Relaxed structures: TiTaSb

In TiTaSb, every Ta atom was replaced by Nb or Hf. Each began in the structure of TiTaSb, and the atoms and the lattice relaxed within its symmetry.

TiTaSb (I4/mmm), relaxed in vdW-DF3-opt2 (Quantum ESPRESSO):
{"group": "I4/mmm", "cell": {"a": 4.017, "c": 14.325}, "sites": [["Sb", "4e", 0, 0, 0.3515], ["Ta", "4c", 0, 0.5, 0], ["Ti", "4e", 0, 0, 0.1573]]}

TiTaSb (I4/mmm), relaxed in rev-vdW-DF2 (CP2K):
{"group": "I4/mmm", "cell": {"a": 4.048, "c": 14.426}, "sites": [["Sb", "4e", 0, 0, 0.3508], ["Ta", "4c", 0, 0.5, 0], ["Ti", "4e", 0, 0, 0.1559]]}

TiNbSb (I4/mmm), unstable to distortion according to a learned potential, relaxed in vdW-DF3-opt2 (Quantum ESPRESSO):
{"group": "I4/mmm", "cell": {"a": 4.011, "c": 14.386}, "sites": [["Nb", "4c", 0, 0.5, 0], ["Sb", "4e", 0, 0, 0.3521], ["Ti", "4e", 0, 0, 0.159]]}

TiNbSb (I4/mmm), unstable to distortion according to a learned potential, relaxed in HSE06 (our DFT code):
{"group": "I4/mmm", "cell": {"a": 4.009, "c": 14.326}, "sites": [["Nb", "4c", 0, 0.5, 0], ["Sb", "4e", 0, 0, 0.3535], ["Ti", "4e", 0, 0, 0.1607]]}

TiNbSb (I4/mmm), unstable to distortion according to a learned potential, relaxed in rev-vdW-DF2 (CP2K):
{"group": "I4/mmm", "cell": {"a": 4.04, "c": 14.49}, "sites": [["Nb", "4c", 0, 0.5, 0], ["Sb", "4e", 0, 0, 0.3511], ["Ti", "4e", 0, 0, 0.1576]]}

TiHfSb (I4/mmm), relaxed in PBEsol (our DFT code):
{"group": "I4/mmm", "cell": {"a": 4.029, "c": 14.87}, "sites": [["Hf", "4c", 0, 0.5, 0], ["Sb", "4e", 0, 0, 0.3528], ["Ti", "4e", 0, 0, 0.1684]]}

TiHfSb (I4/mmm), relaxed in vdW-DF3-opt2 (Quantum ESPRESSO):
{"group": "I4/mmm", "cell": {"a": 4.052, "c": 14.913}, "sites": [["Hf", "4c", 0, 0.5, 0], ["Sb", "4e", 0, 0, 0.3522], ["Ti", "4e", 0, 0, 0.1672]]}

TiHfSb (I4/mmm), relaxed in HSE03 (our DFT code):
{"group": "I4/mmm", "cell": {"a": 4.085, "c": 14.839}, "sites": [["Hf", "4c", 0, 0.5, 0], ["Sb", "4e", 0, 0, 0.353], ["Ti", "4e", 0, 0, 0.1683]]}

TiHfSb (I4/mmm), relaxed in HSE06 (our DFT code):
{"group": "I4/mmm", "cell": {"a": 4.081, "c": 14.829}, "sites": [["Hf", "4c", 0, 0.5, 0], ["Sb", "4e", 0, 0, 0.3532], ["Ti", "4e", 0, 0, 0.1687]]}

TiHfSb (I4/mmm), relaxed in rev-vdW-DF2 (CP2K):
{"group": "I4/mmm", "cell": {"a": 4.088, "c": 15.024}, "sites": [["Hf", "4c", 0, 0.5, 0], ["Sb", "4e", 0, 0, 0.3512], ["Ti", "4e", 0, 0, 0.1661]]}

TiHfSb (I4/mmm), held on the lattice of TiTaSb, relaxed in r2SCAN (our DFT code):
{"group": "I4/mmm", "cell": {"a": 4.034, "c": 14.332}, "sites": [["Hf", "4c", 0, 0.5, 0], ["Sb", "4e", 0, 0, 0.3514], ["Ti", "4e", 0, 0, 0.165]]}

TiHfSb (I4/mmm), held on the lattice of TiTaSb, relaxed in PBEsol (our DFT code):
{"group": "I4/mmm", "cell": {"a": 3.994, "c": 14.267}, "sites": [["Hf", "4c", 0, 0.5, 0], ["Sb", "4e", 0, 0, 0.351], ["Ti", "4e", 0, 0, 0.1652]]}

TiHfSb (I4/mmm), held on the lattice of TiTaSb, relaxed in vdW-DF3-opt2 (Quantum ESPRESSO):
{"group": "I4/mmm", "cell": {"a": 4.017, "c": 14.325}, "sites": [["Hf", "4c", 0, 0.5, 0], ["Sb", "4e", 0, 0, 0.3506], ["Ti", "4e", 0, 0, 0.1643]]}

TiHfSb (I4/mmm), held on the lattice of TiTaSb, relaxed in HSE06 (our DFT code):
{"group": "I4/mmm", "cell": {"a": 4.02, "c": 14.263}, "sites": [["Hf", "4c", 0, 0.5, 0], ["Sb", "4e", 0, 0, 0.3517], ["Ti", "4e", 0, 0, 0.1664]]}

TiHfSb (I4/mmm), held on the lattice of TiTaSb, relaxed in rev-vdW-DF2 (CP2K):
{"group": "I4/mmm", "cell": {"a": 4.048, "c": 14.421}, "sites": [["Hf", "4c", 0, 0.5, 0], ["Sb", "4e", 0, 0, 0.3498], ["Ti", "4e", 0, 0, 0.1635]]}
